Co3Pt2Ni3 (Pmmm)

The starting structure is that of MnNi3 (Pm-3m), with half of the Ni replaced by Co and Mn replaced by Pt in one ordered arrangement.

How was it computed?
Our DFT code relaxed the cell in PBEsol, with our DFT code's soft PAW datasets, plane waves to 420 eV, Gaussian smearing of 0.1 eV. That geometry also served for r2SCAN (our DFT code) and all-electron LDA (FLEUR). A copy was also relaxed with the machine-learned potential MACE-MPA-0.

Computing times, on virtual CPUs of a shared Intel Xeon (Granite Rapids) server
Method | k-points | One run
PBEsol (our DFT code) | 10×10×5 | 73 s on 8 CPUs
LDA (FLEUR) | 10×10×5 | not given
r2SCAN (our DFT code) | 10×10×5 | 2.3 min on 8 CPUs
MACE-MPA-0 | n/a | under 1 s on 1 CPU
One run is the wall time to compute the 8-atom cell from scratch, at fixed geometry with those k-points, plus any analysis of its bands, orbitals and charges, which differs between methods.

The density of states is a broadened average over interpolated bands, and can be 20% or more from the value at the Fermi level itself. Bulk Co3Pt2Ni3 was computed with parallel spins. At its relaxed geometry under PBEsol, the lower of two antiparallel starts ends about 35 meV per magnetic atom higher, and no other order was tried.

Where are the atoms?
The crystal is orthorhombic (Pmmm). Its primitive cell in JSON:
{"lattice_angstrom": [[0.0, -3.5873, 0.0], [3.6349, 0.0, 0.0], [0.0, 0.0, 7.1907]], "species": ["Co", "Co", "Co", "Ni", "Ni", "Ni", "Pt", "Pt"], "fractional": [[0.5, 0.5, 0.7533], [0.0, 0.5, 0.0], [0.5, 0.5, 0.2467], [0.5, 0.0, 0.0], [0.0, 0.5, 0.5], [0.5, 0.0, 0.5], [0.0, 0.0, 0.7505], [0.0, 0.0, 0.2495]]}

What does the calculation predict?
Property | Method and value
Formation energy (eV/atom) | PBEsol gives −0.055, MACE-MPA-0 gives −0.061
Bulk modulus (GPa) | MACE-MPA-0 gives 214
Density of states within 0.4 eV of E_F (states/eV per atom) | PBEsol gives 1.24, r2SCAN gives 0.86, LDA gives 1.35

What is known of its stability?
At 0 K, MACE-MPA-0 finds no imaginary vibration in a supercell of 32 atoms.